Tetragonal Hg4S2TeSe from first principles

This crystal was derived from Cd2STe (P-4m2; itself made from CdTe by substitution) by making a 2 + 2 superlattice of Te and Se (001) planes, then replacing Cd by Hg.

Method
VASP relaxed the cell in PBEsol, with PBE PAW potentials (S, Se, Te, Hg), a 450 eV cutoff, Gaussian smearing of 0.02 eV. A copy was also relaxed with the machine-learned potential PET-OMat-S.

Computing times, on virtual CPUs of a shared server
Method | k-points | One run
PBEsol (VASP) | 6×6×1 | 3.6 min on 2 CPUs
r2SCAN (VASP) | 6×6×1 | 20 min on 4 CPUs
PET-OMat-S | n/a | under 1 s on 1 CPU
One run is the wall time to compute the 16-atom cell from scratch, at fixed geometry with those k-points, plus any analysis of its bands, orbitals and charges, which differs between methods.

The formation energy's elemental references include the S8 molecule.

Structure
{"space_group": "P-4m2 (No. 115)", "abc_angstrom": [4.33, 4.33, 24.351], "angles": [90, 90, 90], "sites": [["S", "1b", 0.5, 0.5, 0], ["S", "2f", 0.5, 0.5, 0.2407], ["S", "1c", 0.5, 0.5, 0.5], ["Hg", "2g", 0.5, 0, 0.057], ["Hg", "2g", 0.5, 0, 0.2982], ["Hg", "2g", 0, 0.5, 0.4421], ["Hg", "2g", 0, 0.5, 0.1833], ["Se", "2e", 0, 0, 0.1203], ["Te", "2e", 0, 0, 0.3703]]}

Properties
Method | Formation energy (eV/atom) | Volume per atom (Å³)
PBEsol | −0.153 | 28.54
PET-OMat-S | −0.134 | 30.30

It has no band gap in PBEsol.

Stability
At 0 K, PET-OMat-S finds a vibration that is very soft or unstable.